Relaxed structures: TaAl

One point defect at a time was put into TaAl: Ta vacancy; Ta interstitial. The perfect cell has 32 atoms. Its lattice was held, and the atoms relaxed.

A neutral Ta vacancy in TaAl (P4/mmm), 32-atom cell, relaxed in PBE (VASP):
{"group": "I4/mmm", "cell": {"a": 11.333, "c": 8.379}, "sites": [["Al", "16k", 0.1252, 0.3748, 0.25], ["Al", "16m", 0.1239, 0.1239, 0.2477], ["Ta", "2b", 0, 0, 0.5], ["Ta", "4c", 0, 0.5, 0], ["Ta", "8h", 0.2494, 0.2494, 0], ["Ta", "8i", 0, 0.2468, 0], ["Ta", "8j", 0, 0.2496, 0.5]]}

A neutral Ta interstitial in TaAl (P4/mmm), 32-atom cell, relaxed in PBE (VASP):
33
Lattice="0 0 8.379 5.6665 5.6665 4.1895 -5.6665 5.6665 -4.1895" pbc="T T T"
Ta -4.253 4.447 -2.206
Al -2.788 2.894 0
Al -2.744 5.603 0
Al -5.58 5.686 0
Al -2.632 8.636 0
Al -0.769 10.512 0
Ta -1.351 4.067 2.076
Ta 1.478 4.441 2.065
Ta -1.265 6.899 2.069
Ta 1.554 7.255 2.106
Ta -4.253 4.447 2.206
Ta 1.578 1.654 2.323
Ta -1.433 9.687 2.333
Al -2.71 2.772 4.189
Al 0.02 2.883 4.19
Ta -2.542 5.537 4.189
Al 0.11 5.687 4.189
Al 2.655 5.808 4.19
Al -2.861 8.311 4.189
Al 0.16 8.459 4.189
Ta -1.433 9.687 6.046
Ta 1.578 1.654 6.056
Ta 4.428 6.849 6.128
Ta -1.351 4.067 6.303
Ta 1.478 4.441 6.314
Ta -1.265 6.899 6.31
Ta 1.554 7.255 6.273
Al 0.825 0.826 8.379
Al 0.065 3.088 8.379
Al 0.099 5.672 8.379
Al 2.925 5.748 8.379
Al 0.128 8.276 8.379
Ta 4.428 6.849 10.63
